Hexagonal Mg2WB6 from first principles

The starting structure is that of MgB2 (P6/mmm), with 1/3 of the Mg replaced by W in one ordered arrangement.

Structure relaxed by PBEsol in the program VASP. Relaxed separately: the machine-learned potential PET-OMat-S.

Computing times, on virtual CPUs of a shared server
Method | k-points | One run
PBEsol (VASP) | 13×13×3 | 2 min on 1 CPU
r2SCAN (VASP) | 13×13×3 | 3 min on 2 CPUs
PET-OMat-S | n/a | under 1 s on 1 CPU
One run is the wall time to compute the 9-atom cell from scratch, at fixed geometry with those k-points, plus any analysis of its bands, orbitals and charges, which differs between methods.

The density of states is a broadened average over interpolated bands, and can be 20% or more from the value at the Fermi level itself.

The crystal is hexagonal (P6/mmm). Its primitive cell in extended XYZ format, in Å:
9
Lattice="-3.0117 0 0 1.5059 -2.6082 0 0 0 10.4831" pbc="T T T"
B -1.506 -0.869 8.808
B 0 -1.739 8.808
B -1.506 -0.869 1.675
B 0 -1.739 1.675
B -1.506 -0.869 5.242
B 0 -1.739 5.242
Mg 0 0 6.952
Mg 0 0 3.531
W 0 0 0

At 0 K, PET-OMat-S finds it unstable, with imaginary vibration in a supercell of 36 atoms (down to 81i cm⁻¹).

Formation energy (eV/atom): PBEsol gives −0.220, PET-OMat-S gives −0.179
Volume per atom (Å³): PBEsol gives 9.15, PET-OMat-S gives 9.27
Bulk modulus (GPa): PET-OMat-S gives 193
Density of states at E_F (states/eV per atom): PBEsol gives 0.25

It has no band gap in PBEsol, and the states at the Fermi level are mainly B p and W d.